Relaxed structures from a DFT study of Mg on Hf's site in HfO2 (P21/c)

They can include metastable forms and reference structures, such as a clean host or a free molecule. Learned potentials proposed many of the starting structures, and made any amorphous part.

A periodic cell (Hf23MgO48, charge -2), relaxed in r2SCAN:
72
Lattice="5.9776 -5.1817 -5.2301 5.9776 5.1817 -5.2301 3.3847 0 10.4407" pbc="T T T"
O 8.456 0.861 -7.026
Hf 10.228 -0.201 -6.784
Hf 7.314 -2.841 -6.283
Hf 7.287 2.4 -6.302
O 9.028 -1.713 -6.056
O 10.86 1.238 -5.337
O 6.194 3.913 -5.158
O 11.34 -1.26 -5.109
O 6.225 -1.243 -5.11
O 8.032 -3.427 -4.444
O 8.037 1.73 -4.421
Hf 9.708 -2.393 -4.169
Hf 9.761 2.831 -4.136
Hf 6.867 0.22 -3.71
Hf 11.972 0.213 -3.702
O 8.595 -0.848 -3.424
O 5.251 -3.835 -2.697
O 5.3 1.312 -2.749
O 10.402 1.344 -2.729
O 5.816 -1.34 -2.505
O 10.893 -1.326 -2.49
O 5.736 3.79 -2.48
O 2.515 0.854 -1.823
O 7.608 0.872 -1.808
O 12.71 0.865 -1.812
O 7.639 -4.295 -1.746
Hf 4.228 -0.234 -1.544
Hf 9.326 -0.215 -1.528
Hf 14.464 -0.201 -1.522
Hf 6.442 -2.849 -1.116
Hf 6.418 2.381 -1.097
O 3.054 -1.736 -0.821
O 8.16 -1.717 -0.809
O 8.152 3.448 -0.808
O 4.869 1.251 -0.135
O 9.974 1.257 -0.119
O 5.356 -1.248 0.106
O 10.466 -1.249 0.116
O 7.169 -3.443 0.83
O 7.176 1.726 0.81
O 12.281 1.732 0.803
Hf 8.9 -2.38 1.078
Hf 8.893 2.819 1.077
Hf 6.003 0.214 1.518
Hf 11.115 0.224 1.53
Mg 0.956 0.182 1.565
O 2.673 -0.89 1.821
O 7.735 -0.858 1.793
O 12.821 -0.859 1.775
O 7.722 4.318 1.798
O 9.57 -3.864 2.454
O 4.452 1.342 2.481
O 9.535 1.349 2.49
O 4.983 -1.336 2.729
O 10.025 -1.342 2.724
O 10.047 3.851 2.699
O 6.756 0.877 3.411
Hf 3.316 -0.212 3.658
Hf 8.468 -0.227 3.697
Hf 5.578 -2.8 4.138
Hf 5.578 2.377 4.132
O 7.283 -1.709 4.409
O 7.269 3.484 4.406
O 9.039 -3.86 5.012
O 4.022 1.266 5.098
O 9.113 1.251 5.094
O 4.485 -1.254 5.331
O 6.336 1.724 6.016
Hf 8.082 -2.435 6.305
Hf 8.065 2.85 6.296
Hf 5.168 0.214 6.724
O 6.881 -0.888 7.01

A periodic cell (Hf23MgO48), relaxed in r2SCAN:
72
Lattice="5.9776 -5.1817 -5.2301 5.9776 5.1817 -5.2301 3.3847 0 10.4407" pbc="T T T"
O 8.437 0.823 -7.018
Hf 10.167 -0.238 -6.739
Hf 7.279 2.385 -6.315
O 8.944 -1.848 -5.898
O 10.841 1.247 -5.338
O 6.171 3.867 -5.165
O 6.265 -1.277 -5.127
O 11.307 -1.257 -5.096
O 8.029 1.726 -4.445
Hf 9.731 2.812 -4.151
Hf 4.717 -2.433 -4.127
Hf 9.798 -2.35 -4.049
Hf 6.867 0.225 -3.719
Hf 11.998 0.226 -3.728
O 7.976 -3.471 -3.593
O 8.622 -0.803 -3.427
O 5.287 1.316 -2.736
O 10.447 1.354 -2.74
O 5.255 -3.865 -2.649
O 5.792 -1.313 -2.532
O 10.9 -1.323 -2.494
O 5.721 3.81 -2.47
O 7.878 -3.954 -2.163
O 12.797 0.948 -1.901
O 2.46 0.865 -1.769
O 7.629 0.939 -1.846
Hf 4.184 -0.207 -1.546
Hf 9.316 -0.178 -1.536
Hf 14.473 -0.219 -1.53
Hf 6.355 -2.771 -1.141
Hf 6.414 2.385 -1.102
O 3.04 -1.738 -0.824
O 8.094 -1.636 -0.816
O 8.093 3.586 -0.786
O 4.849 1.256 -0.111
O 10.002 1.28 -0.14
O 5.358 -1.273 0.083
O 10.442 -1.253 0.096
O 7.268 -3.621 0.564
O 7.211 1.698 0.756
O 12.351 1.662 0.768
Hf 8.88 -2.386 0.988
Hf 8.893 2.831 1.061
Mg 0.82 -0.021 1.529
Hf 6.036 0.214 1.489
Hf 11.121 0.224 1.509
O 2.635 -0.921 1.847
O 7.689 -0.947 1.809
O 7.691 4.261 1.848
O 12.768 -0.941 1.863
O 9.549 -3.849 2.405
O 4.524 1.335 2.484
O 9.546 1.34 2.464
O 4.977 -1.32 2.731
O 10.004 -1.336 2.672
O 10.037 3.856 2.69
O 6.8 0.902 3.376
Hf 3.415 -0.253 3.625
Hf 8.455 -0.219 3.687
Hf 10.592 -2.762 3.996
Hf 5.614 -2.81 4.133
Hf 5.599 2.372 4.134
O 7.305 -1.703 4.447
O 7.232 3.543 4.457
O 9.198 -3.874 5.037
O 9.102 1.227 5.095
O 4.027 1.251 5.054
O 4.498 -1.265 5.315
O 6.331 1.695 6.008
Hf 8.036 2.821 6.307
Hf 5.157 0.195 6.718
O 6.858 -0.903 7.024

A periodic cell (Hf23MgO48, charge +2), relaxed in r2SCAN:
72
Lattice="5.9776 -5.1817 -5.2301 5.9776 5.1817 -5.2301 3.3847 0 10.4407" pbc="T T T"
O 8.454 0.851 -7.02
Hf 10.178 -0.231 -6.748
Hf 7.26 2.389 -6.314
O 8.94 -1.828 -5.888
O 10.812 1.264 -5.32
O 6.161 3.855 -5.17
O 6.261 -1.287 -5.127
O 11.323 -1.246 -5.111
O 8.039 1.702 -4.419
Hf 4.72 -2.447 -4.128
Hf 9.873 -2.353 -4.075
Hf 9.727 2.809 -4.132
Hf 6.841 0.203 -3.717
Hf 12.006 0.234 -3.727
O 7.988 -3.462 -3.544
O 8.586 -0.885 -3.407
O 5.292 1.302 -2.734
O 10.435 1.338 -2.732
O 5.29 -3.882 -2.641
O 5.773 -1.319 -2.53
O 10.909 -1.319 -2.512
O 5.719 3.807 -2.483
O 7.926 -3.847 -2.147
O 12.807 0.956 -1.907
O 2.471 0.882 -1.766
O 7.642 0.923 -1.847
Hf 4.186 -0.191 -1.542
Hf 9.345 -0.175 -1.534
Hf 14.48 -0.218 -1.53
Hf 6.302 -2.757 -1.113
Hf 6.419 2.39 -1.125
O 3.012 -1.706 -0.783
O 8.074 -1.637 -0.823
O 8.099 3.598 -0.82
O 4.851 1.274 -0.113
O 10.007 1.28 -0.136
O 5.341 -1.266 0.083
O 10.43 -1.262 0.084
O 7.266 -3.623 0.555
O 7.219 1.695 0.736
O 12.364 1.642 0.76
Hf 8.89 -2.408 1
Hf 8.907 2.817 1.061
Mg 0.754 -0.019 1.492
Hf 6.044 0.217 1.482
Hf 11.113 0.216 1.506
O 7.678 -0.964 1.797
O 2.59 -0.864 1.84
O 7.694 4.252 1.836
O 12.757 -0.953 1.87
O 9.549 -3.855 2.411
O 4.533 1.329 2.477
O 9.546 1.335 2.465
O 4.955 -1.329 2.715
O 10 -1.333 2.669
O 10.038 3.853 2.689
O 6.809 0.908 3.363
Hf 3.461 -0.237 3.642
Hf 8.464 -0.211 3.686
Hf 10.586 -2.756 3.99
Hf 5.615 -2.814 4.132
Hf 5.604 2.378 4.13
O 7.299 -1.692 4.452
O 7.221 3.549 4.457
O 4.024 1.251 5.049
O 9.228 -3.886 5.06
O 9.108 1.223 5.1
O 4.5 -1.265 5.306
O 6.337 1.676 6
Hf 8.038 2.811 6.308
Hf 5.149 0.189 6.722
O 6.839 -0.929 7.042

A periodic cell (Hf23MgO48, charge -1, atomic moments summing to 0.8 μB), relaxed in r2SCAN:
72
Lattice="5.9776 -5.1817 -5.2301 5.9776 5.1817 -5.2301 3.3847 0 10.4407" pbc="T T T"
O 8.464 0.872 -7.021
Hf 10.23 -0.195 -6.782
Hf 7.299 -2.828 -6.294
Hf 7.282 2.412 -6.302
O 9.019 -1.708 -6.048
O 10.86 1.245 -5.334
O 6.196 3.921 -5.157
O 11.337 -1.259 -5.114
O 6.229 -1.243 -5.11
O 8.043 -3.451 -4.437
O 8.046 1.728 -4.416
Hf 9.725 -2.393 -4.166
Hf 9.774 2.824 -4.138
Hf 6.859 0.22 -3.71
Hf 11.972 0.21 -3.704
O 8.585 -0.86 -3.428
O 5.252 -3.831 -2.692
O 5.3 1.318 -2.743
O 10.404 1.342 -2.73
O 5.816 -1.331 -2.507
O 10.892 -1.323 -2.496
O 5.743 3.802 -2.484
O 7.651 -4.284 -1.754
O 2.519 0.87 -1.815
O 7.615 0.882 -1.813
O 12.719 0.878 -1.821
Hf 4.233 -0.227 -1.541
Hf 9.332 -0.207 -1.528
Hf 14.469 -0.192 -1.522
Hf 6.437 -2.837 -1.119
Hf 6.416 2.388 -1.102
O 3.049 -1.724 -0.813
O 8.155 -1.708 -0.815
O 8.148 3.467 -0.813
O 4.869 1.256 -0.131
O 9.977 1.263 -0.121
O 5.36 -1.247 0.104
O 10.466 -1.245 0.113
O 7.182 -3.457 0.813
O 7.185 1.722 0.8
O 12.287 1.727 0.802
Hf 8.908 -2.381 1.074
Hf 8.9 2.817 1.078
Hf 6.007 0.216 1.516
Hf 11.112 0.224 1.529
Mg 0.946 0.151 1.586
O 2.661 -0.901 1.825
O 7.731 -0.867 1.793
O 12.815 -0.864 1.785
O 7.718 4.311 1.799
O 9.575 -3.859 2.454
O 4.454 1.34 2.482
O 9.54 1.351 2.492
O 4.979 -1.333 2.725
O 10.025 -1.336 2.722
O 10.048 3.857 2.698
O 6.764 0.889 3.405
Hf 3.339 -0.206 3.666
Hf 8.471 -0.218 3.699
Hf 5.58 -2.796 4.137
Hf 5.58 2.385 4.131
O 7.277 -1.695 4.416
O 7.266 3.498 4.411
O 9.036 -3.84 5.003
O 4.026 1.27 5.097
O 9.117 1.257 5.099
O 4.485 -1.252 5.329
O 6.342 1.722 6.016
Hf 8.084 -2.432 6.307
Hf 8.067 2.852 6.297
Hf 5.166 0.213 6.724
O 6.874 -0.89 7.02

A periodic cell (Hf23MgO48, charge +1, atomic moments summing to 0.9 μB), relaxed in r2SCAN:
72
Lattice="5.9776 -5.1817 -5.2301 5.9776 5.1817 -5.2301 3.3847 0 10.4407" pbc="T T T"
O 8.435 0.857 -6.979
Hf 10.154 -0.256 -6.758
Hf 7.268 2.404 -6.271
O 8.986 -1.758 -5.933
O 10.852 1.234 -5.322
O 6.237 -1.299 -5.104
O 11.393 -1.234 -5.117
O 6.143 3.868 -5.12
O 8.33 -3.66 -4.406
O 8.037 1.812 -4.317
Hf 9.883 2.649 -4.244
Hf 9.943 -2.299 -4.116
Hf 6.882 0.181 -3.696
Hf 12.065 0.208 -3.669
Mg 6.479 -5.069 -3.639
O 8.614 -0.923 -3.421
O 5.172 -3.841 -2.666
O 5.322 1.276 -2.735
O 10.468 1.307 -2.724
O 5.828 -1.359 -2.518
O 10.961 -1.316 -2.485
O 5.7 3.769 -2.469
O 7.618 -4.368 -1.872
O 7.63 0.825 -1.803
O 2.525 0.888 -1.794
O 12.774 0.902 -1.81
Hf 4.246 -0.229 -1.523
Hf 9.344 -0.237 -1.521
Hf 14.479 -0.227 -1.491
Hf 6.473 -2.863 -1.154
Hf 6.47 2.356 -1.122
O 8.183 3.464 -0.89
O 8.187 -1.767 -0.837
O 3.029 -1.697 -0.727
O 4.9 1.261 -0.115
O 9.977 1.254 -0.128
O 5.397 -1.279 0.081
O 10.455 -1.256 0.13
O 7.197 -3.484 0.76
O 7.185 1.729 0.797
O 12.283 1.691 0.772
Hf 8.884 -2.374 1.08
O 2.476 0.214 1.054
Hf 8.91 2.792 1.071
Hf 5.998 0.221 1.502
Hf 11.106 0.22 1.537
O 7.675 -0.904 1.81
O 12.778 -0.919 1.839
O 7.769 4.3 1.817
O 9.568 -3.854 2.484
O 9.524 1.333 2.484
O 4.446 1.368 2.525
O 4.623 -1.307 2.609
O 10.002 -1.352 2.728
O 10.06 3.839 2.737
O 6.73 0.854 3.399
Hf 8.446 -0.222 3.703
Hf 3.354 -0.106 3.789
Hf 5.56 -2.816 4.15
Hf 10.635 -2.808 4.074
Hf 5.601 2.376 4.161
O 7.247 -1.694 4.43
O 7.257 3.479 4.432
O 9.16 -3.89 5.092
O 9.138 1.212 5.116
O 4.007 1.257 5.145
O 4.5 -1.25 5.334
O 6.336 1.67 6.012
Hf 8.046 -2.415 6.315
Hf 8.033 2.78 6.32
Hf 5.171 0.191 6.779
O 6.859 -0.925 7.078

A periodic cell (Hf47MgO96, charge -2), relaxed in r2SCAN:
144
Lattice="-4.249 10.3634 -5.2171 -4.249 -10.3634 -5.2171 -6.8419 0 10.4537" pbc="T T T"
Mg -7.536 0.169 -8.868
O -8.734 -1.392 -7.692
O -6.856 -4.311 -7.03
O -6.842 0.879 -6.962
Hf -10.213 -0.203 -6.774
Hf -8.042 -2.808 -6.319
Hf -8.027 2.332 -6.336
O -6.322 -1.738 -6.014
O -6.316 3.467 -6.023
O -4.574 -9.037 -5.419
O -4.491 -3.924 -5.338
O -9.603 1.251 -5.314
O -4.478 1.261 -5.334
O -4.492 6.428 -5.34
O -9.112 -1.257 -5.091
O -7.292 -3.466 -4.403
O -7.303 1.734 -4.391
O -7.284 6.908 -4.412
Hf -5.529 -7.617 -4.128
Hf -10.683 -2.374 -4.138
Hf -5.575 -2.373 -4.137
Hf -5.576 2.801 -4.143
Hf -5.537 8.028 -4.137
Hf -8.446 -4.978 -3.691
Hf -3.356 -4.965 -3.699
Hf -8.469 0.222 -3.691
Hf -3.353 0.215 -3.7
Hf -8.456 5.407 -3.702
Hf -3.352 5.399 -3.701
O -6.739 -6.071 -3.409
O -11.854 -0.874 -3.41
O -6.752 -0.868 -3.413
O -6.748 4.31 -3.414
O -4.972 -9.016 -2.688
O -10.027 -3.852 -2.727
O -4.922 -3.849 -2.728
O -10.035 1.336 -2.714
O -4.933 1.328 -2.73
O -4.923 6.489 -2.74
O -4.413 -6.513 -2.497
O -9.55 -1.34 -2.484
O -4.444 -1.337 -2.492
O -9.548 3.846 -2.488
O -4.44 3.835 -2.494
O -7.718 -4.321 -1.797
O -2.609 -4.305 -1.806
O -12.827 0.859 -1.806
O -7.731 0.865 -1.791
O -2.624 0.865 -1.811
O -7.722 6.048 -1.8
Hf -5.993 -5.413 -1.533
Hf -11.121 -0.226 -1.511
Hf -6.007 -0.217 -1.524
Hf -6 4.964 -1.53
Hf -8.902 -2.819 -1.079
Hf -3.776 -2.806 -1.079
Hf -8.907 2.376 -1.071
Hf -3.776 2.37 -1.085
Hf -8.885 7.559 -1.077
O -7.178 -6.906 -0.803
O -12.284 -1.734 -0.802
O -7.183 -1.727 -0.805
O -2.094 -1.697 -0.806
O -7.182 3.458 -0.804
O -2.088 3.477 -0.805
O -7.176 8.644 -0.803
O -10.451 -3.944 -0.114
O -5.355 -3.924 -0.118
O -10.464 1.247 -0.109
O -5.361 1.257 -0.119
O -10.464 6.439 -0.107
O -5.351 6.436 -0.122
O -9.98 -6.447 0.13
O -4.876 -6.431 0.118
O -9.975 -1.261 0.125
O -4.88 -1.254 0.118
O -9.983 3.923 0.125
O -4.876 3.926 0.118
O -8.149 -8.641 0.808
O -13.268 -3.469 0.814
O -8.155 -3.463 0.815
O -13.283 1.745 0.803
O -8.155 1.719 0.814
O -3.054 1.726 0.808
O -8.153 6.896 0.812
Hf -6.429 -7.554 1.086
Hf -11.563 -2.351 1.115
Hf -6.437 -2.378 1.089
Hf -11.611 2.778 1.085
Hf -6.44 2.809 1.087
Hf -9.336 -4.972 1.54
Hf -9.338 0.213 1.539
Hf -4.215 0.219 1.526
Hf -9.342 5.393 1.54
O -7.608 -6.049 1.807
O -12.67 -0.897 1.84
O -7.605 -0.866 1.805
O -2.515 -0.868 1.795
O -12.72 4.332 1.813
O -7.616 4.31 1.808
O -10.898 -3.847 2.507
O -5.778 -3.847 2.494
O -10.884 1.338 2.505
O -5.791 1.336 2.492
O -10.901 6.527 2.506
O -10.417 -6.522 2.743
O -10.36 -1.338 2.745
O -5.303 -1.338 2.73
O -5.304 3.843 2.732
O -10.418 3.852 2.748
O -10.405 9.035 2.72
O -8.582 -4.308 3.424
O -8.575 0.874 3.424
O -3.486 0.859 3.418
O -8.593 6.051 3.425
Hf -11.984 -5.411 3.715
Hf -6.867 -5.403 3.706
Hf -12.03 -0.218 3.673
Hf -6.866 -0.219 3.699
Hf -11.984 4.961 3.71
Hf -6.878 4.967 3.701
Hf -9.767 -2.802 4.145
Hf -9.768 2.369 4.144
Hf -4.642 2.368 4.134
Hf -9.766 -8.029 4.189
Hf -9.781 7.585 4.162
O -8.042 -6.898 4.408
O -8.038 -1.721 4.422
O -8.042 3.458 4.424
O -6.21 1.254 5.1
O -10.848 -6.425 5.349
O -5.728 -1.257 5.337
O -10.87 9.093 5.306
O -10.851 -1.26 5.352
O -10.84 3.922 5.353
O -9.019 -3.455 6.037
O -9.009 1.716 6.035
Hf -7.303 -2.365 6.317
Hf -7.295 2.805 6.321
Hf -5.075 0.217 6.745
O -8.478 -0.87 7.035
O -8.478 4.304 7.036
O -6.636 1.322 7.696
Hf -7.716 -0.204 8.952

A periodic cell (Hf47MgO96), relaxed in r2SCAN:
144
Lattice="-4.249 10.3634 -5.2171 -4.249 -10.3634 -5.2171 -6.8419 0 10.4537" pbc="T T T"
Mg -7.667 -0.018 -8.919
O -9.18 1.346 -7.861
O -8.731 -1.371 -7.692
O -6.586 1.224 -7.372
O -6.854 -4.275 -7.04
Hf -10.246 -0.206 -6.754
Hf -8.056 -2.794 -6.313
Hf -8.096 2.42 -6.332
O -6.379 -1.6 -5.991
O -6.366 3.531 -5.996
O -4.41 -9.058 -5.374
O -4.473 1.238 -5.362
O -4.498 -3.922 -5.341
O -9.614 1.268 -5.301
O -4.501 6.418 -5.332
O -9.13 -1.251 -5.087
O -7.207 1.562 -4.615
O -7.275 -3.471 -4.437
O -7.294 6.873 -4.419
Hf -5.577 2.786 -4.17
Hf -5.518 -7.613 -4.116
Hf -10.693 -2.364 -4.127
Hf -5.586 -2.355 -4.135
Hf -5.576 7.999 -4.13
Hf -8.449 -4.967 -3.703
Hf -3.354 -4.951 -3.697
Hf -8.47 0.212 -3.698
Hf -3.348 0.208 -3.696
Hf -8.468 5.389 -3.68
Hf -3.37 5.393 -3.706
O -6.745 -6.081 -3.41
O -11.871 -0.862 -3.385
O -6.783 -0.908 -3.369
O -6.793 4.224 -3.383
O -10.029 -3.848 -2.732
O -4.93 -3.832 -2.728
O -10.037 1.329 -2.702
O -4.917 1.326 -2.744
O -4.934 6.488 -2.735
O -4.433 -6.479 -2.504
O -9.561 -1.328 -2.477
O -4.447 -1.324 -2.496
O -9.575 3.838 -2.465
O -4.438 3.839 -2.497
O -7.691 0.931 -1.857
O -7.718 -4.293 -1.818
O -2.612 -4.284 -1.818
O -2.594 0.879 -1.816
O -7.713 6.051 -1.815
O -12.877 0.875 -1.723
Hf -6.024 -5.39 -1.536
Hf -11.139 -0.211 -1.494
Hf -6.007 -0.217 -1.521
Hf -6.001 4.949 -1.526
Hf -8.905 -2.8 -1.081
Hf -3.795 -2.805 -1.08
Hf -8.902 2.369 -1.069
Hf -3.764 2.372 -1.09
Hf -8.894 7.54 -1.079
O -7.196 -6.879 -0.77
O -12.3 -1.727 -0.792
O -7.2 -1.698 -0.776
O -2.115 -1.694 -0.795
O -7.201 3.48 -0.774
O -2.055 3.467 -0.798
O -7.194 8.647 -0.788
O -12.368 3.349 -0.646
O -10.451 -3.931 -0.122
O -5.365 -3.938 -0.109
O -10.487 1.261 -0.08
O -5.337 1.263 -0.122
O -10.469 6.42 -0.1
O -5.352 6.44 -0.123
O -4.866 -6.46 0.115
O -9.983 -6.435 0.125
O -9.986 -1.257 0.131
O -4.88 -1.259 0.121
O -4.867 3.925 0.114
O -10.003 3.915 0.151
O -8.16 -8.651 0.825
O -8.144 -3.482 0.814
O -8.133 1.694 0.791
O -3.008 1.698 0.793
O -8.153 6.898 0.811
Hf -6.454 -7.568 1.104
Hf -11.578 -2.369 1.098
Hf -6.428 -2.389 1.098
Hf -6.429 2.812 1.088
Hf -11.509 2.822 1.207
Hf -9.333 -4.956 1.524
Hf -9.294 0.202 1.528
Hf -4.21 0.219 1.523
Hf -9.323 5.414 1.546
O -13.338 1.692 1.655
O -7.596 -0.891 1.822
O -2.519 -0.879 1.814
O -7.622 4.3 1.816
O -12.699 4.362 1.825
O -7.659 -6.109 1.882
O -12.703 -0.933 1.869
O -5.805 -3.883 2.514
O -10.888 -3.848 2.5
O -10.807 1.325 2.515
O -5.782 1.329 2.488
O -10.893 6.531 2.514
O -10.445 -6.512 2.713
O -5.29 -1.357 2.731
O -5.299 3.846 2.727
O -10.412 9.043 2.731
O -10.367 -1.337 2.756
O -10.419 3.842 2.753
O -8.545 0.864 3.426
O -3.48 0.878 3.415
O -8.585 6.054 3.419
O -8.603 -4.36 3.455
Hf -11.92 -0.267 3.647
Hf -12.016 -5.379 3.712
Hf -6.904 -5.448 3.749
Hf -6.848 -0.229 3.705
Hf -12.003 4.982 3.723
Hf -6.866 4.975 3.693
Hf -9.867 -7.946 4.04
Hf -9.744 2.349 4.15
Hf -4.651 2.372 4.137
Hf -9.747 -2.823 4.157
Hf -9.784 7.57 4.159
O -8.03 -1.736 4.424
O -8.045 3.467 4.419
O -6.208 1.254 5.099
O -10.819 -6.443 5.346
O -10.843 -1.277 5.341
O -5.728 -1.261 5.349
O -10.9 9.054 5.305
O -10.86 3.9 5.35
O -9.02 -3.453 6.037
O -9.013 1.707 6.026
O -9.023 6.877 6.017
Hf -7.299 -2.37 6.321
Hf -7.318 2.817 6.285
Hf -5.087 0.207 6.755
O -8.477 -0.881 7.05
O -8.494 4.307 7.039
O -6.658 1.342 7.681
Hf -7.721 -0.226 8.956

A periodic cell (Hf47MgO96, charge +1, atomic moments summing to 0.9 μB), relaxed in r2SCAN:
144
Lattice="-4.249 10.3634 -5.2171 -4.249 -10.3634 -5.2171 -6.8419 0 10.4537" pbc="T T T"
Mg -8.026 0.121 -8.866
O -8.772 -1.381 -7.696
O -6.873 0.831 -7.084
O -6.872 -4.327 -7.016
Hf -10.28 -0.214 -6.74
Hf -8.052 -2.797 -6.324
Hf -8.039 2.327 -6.339
O -6.315 -1.702 -6.107
O -6.318 3.446 -6.023
O -4.454 -9.066 -5.352
O -4.501 -3.933 -5.357
O -9.607 1.244 -5.312
O -4.487 1.263 -5.301
O -4.472 6.413 -5.323
O -9.124 -1.26 -5.099
O -7.29 -3.447 -4.43
O -7.278 1.69 -4.442
O -7.309 6.87 -4.433
Hf -5.579 -2.378 -4.155
Hf -5.568 -7.586 -4.127
Hf -10.681 -2.366 -4.132
Hf -5.595 2.819 -4.122
Hf -5.609 7.982 -4.131
Hf -8.451 -4.966 -3.708
Hf -3.356 -4.987 -3.699
Hf -8.466 0.208 -3.704
Hf -3.34 0.211 -3.667
Hf -8.486 5.387 -3.695
Hf -3.364 5.402 -3.687
O -6.742 -6.059 -3.424
O -11.878 -0.885 -3.373
O -6.743 -0.874 -3.435
O -6.772 4.297 -3.402
O -5.043 -8.999 -2.674
O -4.917 -3.852 -2.749
O -10.025 -3.849 -2.722
O -10.033 1.324 -2.715
O -4.921 1.338 -2.72
O -4.934 6.491 -2.731
O -4.419 -6.521 -2.502
O -9.552 -1.333 -2.497
O -4.445 -1.339 -2.506
O -9.561 3.833 -2.481
O -4.437 3.856 -2.499
O -7.708 -4.314 -1.822
O -2.601 -4.315 -1.828
O -12.834 0.903 -1.795
O -7.713 0.87 -1.815
O -2.609 0.873 -1.8
O -7.734 6.058 -1.804
Hf -6.001 -5.421 -1.532
Hf -11.116 -0.198 -1.52
Hf -5.994 -0.214 -1.534
Hf -6.011 4.975 -1.523
Hf -8.857 -2.801 -1.118
Hf -3.799 -2.82 -1.095
Hf -8.871 2.365 -1.098
Hf -3.789 2.377 -1.085
Hf -8.91 7.555 -1.083
O -7.196 -6.898 -0.793
O -7.177 -1.72 -0.815
O -2.123 -1.714 -0.811
O -7.177 3.459 -0.798
O -2.064 3.456 -0.82
O -7.214 8.657 -0.782
O -12.325 -1.661 -0.713
O -10.469 -3.916 -0.116
O -5.377 -3.937 -0.123
O -10.45 1.278 -0.1
O -5.366 1.259 -0.117
O -10.477 6.445 -0.1
O -5.359 6.444 -0.119
O -4.873 -6.455 0.112
O -9.987 -6.421 0.117
O -9.956 -1.261 0.096
O -4.888 -1.262 0.114
O -4.871 3.929 0.112
O -9.935 3.966 0.13
O -8.158 -8.656 0.802
O -8.162 -3.482 0.789
O -13.031 1.536 0.822
O -8.167 1.723 0.821
O -3.054 1.717 0.796
O -8.154 6.921 0.812
O -13.297 -3.328 0.922
Hf -11.447 -2.519 0.991
Hf -6.43 -7.577 1.08
Hf -6.445 -2.383 1.087
O -12.9 0.225 1.071
Hf -6.436 2.811 1.088
Hf -11.385 2.903 1.128
Hf -9.289 -4.994 1.541
Hf -9.347 0.226 1.523
Hf -4.234 0.218 1.518
Hf -9.311 5.464 1.564
O -7.675 -0.907 1.818
O -2.539 -0.878 1.802
O -12.732 4.24 1.837
O -7.618 4.329 1.817
O -7.624 -6.097 1.852
O -10.856 -3.873 2.493
O -5.809 -3.865 2.496
O -5.822 1.327 2.489
O -10.9 1.392 2.538
O -10.912 6.538 2.517
O -10.752 -1.295 2.611
O -10.422 -6.535 2.726
O -5.34 -1.345 2.722
O -5.302 3.841 2.718
O -10.414 9.046 2.745
O -10.373 3.894 2.753
O -8.585 -4.315 3.431
O -8.631 0.84 3.426
O -3.518 0.856 3.415
O -8.575 6.104 3.464
Hf -12.009 -5.406 3.706
Hf -6.878 -5.411 3.718
Hf -6.89 -0.221 3.698
Hf -11.995 4.957 3.725
Hf -6.87 4.958 3.673
Hf -12.013 -0.095 3.802
Hf -9.822 -7.982 4.083
Hf -9.794 -2.817 4.148
Hf -4.656 2.366 4.132
Hf -9.749 2.389 4.165
Hf -9.815 7.614 4.183
O -8.103 -1.709 4.416
O -8.037 3.453 4.406
O -8.069 -6.918 4.511
O -6.231 1.26 5.101
O -10.823 -6.457 5.346
O -5.771 -1.255 5.339
O -10.848 -1.247 5.335
O -10.945 9.065 5.326
O -10.851 3.914 5.355
O -9.032 -3.483 6.002
O -9.017 1.723 6.037
Hf -7.321 -2.372 6.311
Hf -7.302 2.808 6.297
Hf -5.087 0.213 6.748
O -8.462 4.346 7.004
O -8.483 -0.883 7.053
O -6.653 1.335 7.705
Hf -7.736 -0.225 8.962

A periodic cell (Hf23MgO48), relaxed in r2SCAN:
72
Lattice="5.9776 -5.1817 -5.2301 5.9776 5.1817 -5.2301 3.3847 0 10.4407" pbc="T T T"
O 8.431 0.829 -6.999
Hf 10.199 -0.177 -6.769
Hf 7.307 2.397 -6.291
O 9.026 -1.791 -5.919
O 10.882 1.243 -5.321
O 6.244 -1.216 -5.149
O 11.397 -1.223 -5.084
O 6.166 3.933 -5.136
O 6.989 -3.709 -4.649
O 8.067 1.717 -4.415
Hf 4.695 -2.357 -4.076
Hf 9.972 -2.272 -4.118
Hf 9.79 2.827 -4.141
Hf 6.895 0.207 -3.728
Hf 12.04 0.28 -3.688
O 8.602 -0.958 -3.414
O 5.165 -3.846 -2.659
O 5.332 1.29 -2.745
O 10.46 1.347 -2.718
O 5.823 -1.336 -2.511
O 10.961 -1.295 -2.5
O 5.713 3.766 -2.439
O 7.664 -4.256 -1.847
O 2.528 0.902 -1.807
O 7.655 0.87 -1.835
O 12.818 0.921 -1.81
Hf 4.227 -0.216 -1.526
Hf 9.353 -0.214 -1.53
Hf 6.448 -2.85 -1.141
Hf 6.467 2.338 -1.108
O 3.064 -1.735 -0.818
O 8.161 -1.695 -0.818
O 8.151 3.473 -0.82
O 4.851 1.288 -0.114
O 10.001 1.269 -0.127
O 5.368 -1.235 0.1
O 10.482 -1.236 0.09
O 7.214 -3.452 0.774
O 7.189 1.711 0.789
O 12.328 1.727 0.809
Hf 8.903 -2.353 1.037
Hf 8.914 2.802 1.058
Hf 6.017 0.198 1.521
Hf 11.133 0.245 1.511
O 2.712 -0.873 1.805
O 7.726 -0.872 1.807
O 12.791 -0.91 1.833
Mg 0.893 -0.115 1.774
O 7.738 4.29 1.818
O 9.586 -3.833 2.43
O 4.447 1.38 2.467
O 9.549 1.358 2.48
O 4.994 -1.317 2.739
O 10.026 -1.292 2.67
O 10.067 3.848 2.704
O 6.754 0.885 3.408
Hf 3.341 -0.206 3.659
Hf 8.464 -0.191 3.698
Hf 8.491 4.889 3.671
Hf 10.716 -2.722 3.96
Hf 5.583 2.37 4.144
Hf 5.615 -2.78 4.151
O 7.263 3.481 4.421
O 7.307 -1.685 4.451
O 9.086 -3.765 4.977
O 4.026 1.262 5.083
O 9.12 1.273 5.102
O 4.5 -1.256 5.334
O 6.334 1.712 6.014
Hf 8.053 2.817 6.308
Hf 5.157 0.213 6.721
O 6.875 -0.871 7.041
